Relaxed structures: Ni3P

In Ni3P, one P atom in 8 was replaced by O, S or Cl. All runs used one cell of 32 atoms, in which the atoms and the lattice relaxed.

Ni3P (P1), relaxed in r2SCAN:
32
Lattice="-4.4335 -4.4334 -2.1636 4.4337 -4.4334 -2.164 -0.0004 0.0001 8.6549" pbc="T T T"
Ni -0.291 -7.675 -3.348
Ni 1.485 -6.388 -2.186
Ni -0.992 -5.113 -2.199
P -0.432 -6.96 -1.165
P 2.527 -4.866 -0.998
P -2.527 -4.001 -0.998
Ni -1.955 -5.918 0.022
Ni 0.68 -5.425 0.035
Ni -0.68 -3.442 0.036
Ni 1.955 -2.948 0.022
Ni -0.291 -7.675 0.979
Ni 0.291 -1.191 0.98
Ni 3.243 -4.724 1.184
Ni -3.243 -4.143 1.184
Ni 1.485 -6.388 2.142
Ni -0.992 -5.113 2.128
Ni 0.992 -3.754 2.128
Ni -1.485 -2.479 2.142
P -0.433 -6.96 3.162
P 0.432 -1.906 3.162
P 2.527 -4.866 3.329
P -2.527 -4.001 3.329
Ni -1.955 -5.918 4.349
Ni 1.955 -2.948 4.349
Ni 0.68 -5.425 4.363
Ni -0.68 -3.442 4.363
Ni 0.291 -1.191 5.307
Ni 3.242 -4.724 5.511
Ni -3.243 -4.143 5.512
Ni 0.992 -3.754 6.456
Ni -1.486 -2.479 6.469
P 0.432 -1.906 7.49

Ni3P (P1), relaxed in PBEsol:
32
Lattice="-4.4183 -4.4181 -2.1598 4.4186 -4.4182 -2.1602 -0.0004 -0.0001 8.6402" pbc="T T T"
Ni -0.288 -7.648 -3.345
Ni 1.488 -6.366 -2.182
Ni -0.991 -5.096 -2.197
P -0.427 -6.94 -1.167
P 2.523 -4.845 -0.993
P -2.522 -3.991 -0.993
Ni -1.948 -5.906 0.022
Ni 0.678 -5.409 0.037
Ni -0.678 -3.427 0.037
Ni 1.948 -2.93 0.022
Ni -0.289 -7.648 0.975
Ni 0.289 -1.187 0.976
Ni 3.231 -4.707 1.184
Ni -3.231 -4.13 1.185
Ni 1.488 -6.366 2.138
Ni -0.991 -5.096 2.123
Ni 0.991 -3.74 2.123
Ni -1.488 -2.47 2.138
P -0.427 -6.94 3.153
P 0.427 -1.896 3.153
P 2.523 -4.846 3.327
P -2.522 -3.991 3.327
Ni -1.948 -5.906 4.342
Ni 1.948 -2.93 4.342
Ni 0.678 -5.409 4.357
Ni -0.678 -3.427 4.357
Ni 0.288 -1.187 5.296
Ni 3.23 -4.707 5.504
Ni -3.231 -4.13 5.505
Ni 0.991 -3.74 6.443
Ni -1.488 -2.47 6.459
P 0.427 -1.896 7.473

O substituting for P in Ni3P (P1), 1 in 8, relaxed in r2SCAN:
32
Lattice="-4.4222 -4.4275 -2.1774 4.4409 -4.4365 -2.1955 -0.0178 0.0489 8.6437" pbc="T T T"
Ni -0.364 -7.64 -3.362
Ni -0.858 -5.21 -2.323
Ni 1.498 -6.33 -2.165
O -1.997 -4.205 -1.272
P -0.355 -6.996 -1.189
P 2.486 -4.81 -1.017
Ni -1.964 -5.851 -0.102
Ni 0.654 -5.369 0.035
Ni -0.816 -3.441 0.011
Ni 1.897 -2.917 0.03
Ni -0.301 -7.635 0.958
Ni 0.147 -1.217 0.981
Ni 3.266 -4.688 1.123
Ni -3.202 -4.132 1.246
Ni 1.499 -6.353 2.115
Ni -0.999 -5.096 2.09
Ni 0.964 -3.724 2.105
Ni -1.552 -2.457 2.169
P -0.397 -6.926 3.149
P 0.44 -1.845 3.11
P 2.532 -4.83 3.292
P -2.557 -3.984 3.349
Ni -1.998 -5.892 4.286
Ni 0.697 -5.413 4.34
Ni -0.679 -3.41 4.338
Ni 1.948 -2.883 4.283
Ni 0.241 -1.188 5.294
Ni 3.227 -4.633 5.484
Ni -3.225 -4.102 5.535
Ni 0.963 -3.635 6.416
Ni -1.555 -2.405 6.51
P 0.376 -1.824 7.512

O substituting for P in Ni3P (P1), 1 in 8, relaxed in PBEsol:
32
Lattice="-4.4003 -4.4219 -2.1765 4.4168 -4.4337 -2.1845 -0.008 0.0519 8.614" pbc="T T T"
Ni -0.343 -7.634 -3.356
Ni -0.87 -5.204 -2.307
Ni 1.501 -6.323 -2.164
O -2.018 -4.191 -1.259
P -0.351 -6.99 -1.193
P 2.481 -4.804 -1.011
Ni -1.945 -5.86 -0.102
Ni 0.646 -5.364 0.031
Ni -0.802 -3.428 0.009
Ni 1.893 -2.914 0.03
Ni -0.292 -7.63 0.947
Ni 0.164 -1.208 0.978
Ni 3.249 -4.687 1.125
Ni -3.181 -4.129 1.214
Ni 1.501 -6.347 2.107
Ni -0.997 -5.087 2.077
Ni 0.967 -3.724 2.099
Ni -1.548 -2.451 2.154
P -0.392 -6.92 3.129
P 0.437 -1.846 3.096
P 2.524 -4.822 3.288
P -2.546 -3.983 3.33
Ni -1.98 -5.889 4.272
Ni 0.688 -5.398 4.322
Ni -0.679 -3.4 4.327
Ni 1.943 -2.876 4.276
Ni 0.246 -1.185 5.268
Ni 3.223 -4.625 5.464
Ni -3.189 -4.092 5.526
Ni 0.962 -3.635 6.399
Ni -1.543 -2.398 6.491
P 0.384 -1.814 7.482

S substituting for P in Ni3P (P1), 1 in 8, relaxed in r2SCAN:
32
Lattice="-4.4324 -4.4458 -2.1692 4.4302 -4.4452 -2.166 0.0031 0.0053 8.6594" pbc="T T T"
Ni -0.321 -7.692 -3.355
Ni 1.478 -6.406 -2.178
Ni -0.971 -5.154 -2.214
P -0.429 -6.992 -1.165
P 2.512 -4.874 -1.005
S -2.494 -4.025 -1.008
Ni -1.955 -5.943 0.022
Ni 0.666 -5.433 0.032
Ni -0.675 -3.433 0.038
Ni 1.94 -2.953 0.025
Ni -0.29 -7.694 0.976
Ni 0.265 -1.2 0.987
Ni 3.25 -4.728 1.163
Ni -3.221 -4.161 1.21
Ni 1.486 -6.391 2.135
Ni -0.98 -5.123 2.131
Ni 0.995 -3.761 2.127
Ni -1.497 -2.479 2.149
P -0.422 -6.973 3.16
P 0.425 -1.914 3.167
P 2.531 -4.873 3.323
P -2.521 -4.013 3.332
Ni -1.954 -5.939 4.34
Ni 1.96 -2.945 4.342
Ni 0.69 -5.436 4.367
Ni -0.677 -3.454 4.364
Ni 0.286 -1.192 5.31
Ni 3.236 -4.724 5.512
Ni -3.237 -4.15 5.477
Ni 0.988 -3.748 6.458
Ni -1.485 -2.472 6.47
P 0.437 -1.894 7.493

S substituting for P in Ni3P (P1), 1 in 8, relaxed in PBEsol:
32
Lattice="-4.4175 -4.429 -2.1651 4.4141 -4.428 -2.1602 0.0047 0.0057 8.639" pbc="T T T"
Ni -0.308 -7.665 -3.348
Ni 1.484 -6.385 -2.176
Ni -0.977 -5.127 -2.205
P -0.426 -6.966 -1.167
P 2.509 -4.852 -0.999
S -2.494 -4.009 -1.001
Ni -1.949 -5.923 0.016
Ni 0.665 -5.415 0.033
Ni -0.678 -3.419 0.036
Ni 1.937 -2.933 0.023
Ni -0.287 -7.664 0.97
Ni 0.269 -1.193 0.982
Ni 3.236 -4.71 1.166
Ni -3.213 -4.145 1.198
Ni 1.489 -6.37 2.131
Ni -0.982 -5.104 2.123
Ni 0.993 -3.746 2.12
Ni -1.498 -2.47 2.142
P -0.418 -6.951 3.149
P 0.42 -1.904 3.155
P 2.524 -4.851 3.32
P -2.518 -4.002 3.326
Ni -1.946 -5.922 4.331
Ni 1.953 -2.926 4.333
Ni 0.686 -5.418 4.358
Ni -0.677 -3.438 4.355
Ni 0.285 -1.189 5.295
Ni 3.228 -4.705 5.5
Ni -3.221 -4.135 5.48
Ni 0.989 -3.735 6.441
Ni -1.487 -2.467 6.458
P 0.434 -1.884 7.472

Cl substituting for P in Ni3P (P1), 1 in 8, relaxed in r2SCAN:
32
Lattice="-4.445 -4.4794 -2.1592 4.447 -4.47 -2.1824 -0.0226 -0.0044 8.6922" pbc="T T T"
Ni -0.458 -7.701 -3.361
Ni -0.857 -5.305 -2.284
Ni 1.478 -6.409 -2.138
P -0.386 -7.096 -1.149
Cl -2.359 -4.142 -1.089
P 2.461 -4.868 -0.99
Ni -1.957 -6.09 0.055
Ni 0.629 -5.47 0.057
Ni -0.634 -3.417 0.074
Ni 1.892 -2.951 0.064
Ni -0.293 -7.759 1.019
Ni 0.138 -1.221 1.02
Ni 3.272 -4.756 1.131
Ni -3.217 -4.226 1.293
Ni 1.497 -6.414 2.149
Ni -0.979 -5.165 2.145
Ni 0.99 -3.807 2.148
Ni -1.552 -2.506 2.183
P -0.42 -7.008 3.196
P 0.414 -1.934 3.164
P 2.546 -4.895 3.329
P -2.523 -4.052 3.352
Ni -2.004 -5.984 4.344
Ni 0.716 -5.496 4.402
Ni -0.671 -3.495 4.376
Ni 1.956 -2.962 4.351
Ni 0.278 -1.214 5.3
Ni -3.336 -4.179 5.377
Ni 3.18 -4.733 5.572
Ni 0.937 -3.722 6.491
Ni -1.48 -2.423 6.482
P 0.41 -1.86 7.546

Cl substituting for P in Ni3P (P1), 1 in 8, relaxed in PBEsol:
32
Lattice="-4.4245 -4.4657 -2.156 4.4207 -4.4542 -2.1717 -0.0152 -0.0028 8.6611" pbc="T T T"
Ni -0.43 -7.683 -3.356
Ni -0.877 -5.273 -2.266
Ni 1.48 -6.399 -2.139
P -0.389 -7.072 -1.154
Cl -2.366 -4.116 -1.064
P 2.453 -4.851 -0.986
Ni -1.953 -6.067 0.041
Ni 0.62 -5.453 0.052
Ni -0.633 -3.398 0.069
Ni 1.894 -2.932 0.059
Ni -0.288 -7.735 1.008
Ni 0.158 -1.205 1.013
Ni 3.247 -4.742 1.138
Ni -3.206 -4.215 1.266
Ni 1.495 -6.395 2.14
Ni -0.984 -5.149 2.13
Ni 0.985 -3.796 2.137
Ni -1.548 -2.496 2.168
P 0.408 -1.929 3.148
P -0.418 -6.99 3.175
P 2.534 -4.877 3.326
P -2.52 -4.042 3.338
Ni -1.987 -5.968 4.33
Ni 1.947 -2.945 4.339
Ni 0.705 -5.477 4.385
Ni -0.675 -3.481 4.364
Ni 0.277 -1.211 5.28
Ni -3.29 -4.16 5.396
Ni 3.177 -4.716 5.545
Ni 0.939 -3.713 6.47
Ni -1.476 -2.43 6.467
P 0.416 -1.848 7.514
